Relaxed structures: InGaO3

Films of InGaO3 with (0001) faces were cut to different thicknesses. Each has the bulk's composition, and bare surfaces. The in-plane lattice was held at the bulk's, and all atoms relaxed.

InGaO3 (R-3), relaxed in PBE (Quantum ESPRESSO):
{"group": "R-3", "cell": {"a": 5.293, "c": 14.268}, "sites": [["Ga", "6c", 0, 0, 0.3509], ["In", "6c", 0, 0, 0.1379], ["O", "18f", 0.0228, 0.7126, 0.2547]]}

The (0001) surface of InGaO3 (R-3), 4.8 Å film, relaxed in PBE (Quantum ESPRESSO):
10
Lattice="5.2931 0 0 -2.6466 4.584 0 0 0 16.9517" pbc="T T F"
In 2.647 1.528 6.929
O -0.673 1.528 7.348
O 1.66 3.237 7.348
O -0.987 4.403 7.348
Ga 0 0 8.476
Ga 0 3.056 8.476
O 0.673 1.528 9.604
O -1.66 3.237 9.604
O 0.987 4.403 9.604
In 2.647 1.528 10.023

The (0001) surface of InGaO3 (R-3), 9.5 Å film, relaxed in PBE (Quantum ESPRESSO):
20
Lattice="5.2931 0 0 -2.6466 4.584 0 0 0 21.7223" pbc="T T F"
In 2.647 1.528 7.187
O -0.642 1.478 7.302
O 1.688 3.289 7.302
O -1.046 4.401 7.302
Ga 0 3.056 8.21
Ga 0 0 8.516
O 0.763 1.611 9.548
O -1.633 3.118 9.548
O 0.87 4.44 9.548
In 2.647 1.528 10.573
In 0 3.056 11.149
O 1.777 0.144 12.175
O 4.28 1.466 12.175
O 1.883 2.973 12.175
Ga 0 0 13.206
Ga 2.647 1.528 13.512
O 3.692 0.183 14.42
O 0.959 1.295 14.42
O 3.288 3.106 14.42
In 0 3.056 14.535

The (0001) surface of InGaO3 (R-3), 14.3 Å film, relaxed in PBE (Quantum ESPRESSO):
30
Lattice="5.2931 0 0 -2.6466 4.584 0 0 0 26.493" pbc="T T F"
In 2.647 1.528 7.136
O -0.646 1.482 7.306
O 1.686 3.283 7.306
O -1.04 4.402 7.306
Ga 0 3.056 8.241
Ga 0 0 8.516
O 0.736 1.612 9.56
O -1.618 3.141 9.56
O 0.883 4.415 9.56
In 2.647 1.528 10.506
In 0 3.056 11.223
O 1.772 0.198 12.126
O 4.236 1.435 12.126
O 1.932 2.951 12.126
Ga 0 0 12.973
Ga 2.647 1.528 13.52
O 3.704 0.093 14.367
O 0.875 1.33 14.367
O 3.361 3.161 14.367
In 0 3.056 15.27
In 0 0 15.987
O -0.883 1.697 16.933
O 1.618 2.971 16.933
O -0.736 4.5 16.933
Ga 2.647 1.528 17.977
Ga 0 3.056 18.252
O 3.293 0.046 19.187
O 1.04 1.71 19.187
O 3.607 2.829 19.187
In 0 0 19.357

The (0001) surface of InGaO3 (R-3), 19.1 Å film, relaxed in PBE (Quantum ESPRESSO):
40
Lattice="5.2931 0 0 -2.6466 4.584 0 0 0 31.2636" pbc="T T F"
In 2.647 1.528 7.144
O -0.646 1.482 7.311
O 1.686 3.284 7.311
O -1.04 4.402 7.311
Ga 0 3.056 8.245
Ga 0 0 8.522
O 0.737 1.612 9.565
O -1.619 3.14 9.565
O 0.882 4.416 9.565
In 2.647 1.528 10.514
In 0 3.056 11.224
O 1.773 0.194 12.135
O 4.238 1.438 12.135
O 1.928 2.952 12.135
Ga 0 0 12.997
Ga 2.647 1.528 13.519
O 3.715 0.108 14.378
O 0.883 1.313 14.378
O 3.342 3.163 14.378
In 0 3.056 15.213
In 0 0 16.05
O -0.883 1.743 16.886
O 1.578 2.948 16.886
O -0.695 4.477 16.886
Ga 2.647 1.528 17.745
Ga 0 3.056 18.266
O 3.365 0.104 19.129
O 1.055 1.618 19.129
O 3.52 2.862 19.129
In 0 0 20.04
In 2.647 1.528 20.749
O -0.737 1.444 21.699
O 1.764 3.224 21.699
O -1.027 4.5 21.699
Ga 0 3.056 22.741
Ga 0 0 23.019
O 0.646 1.574 23.952
O -1.606 3.238 23.952
O 0.96 4.356 23.952
In 2.647 1.528 24.12
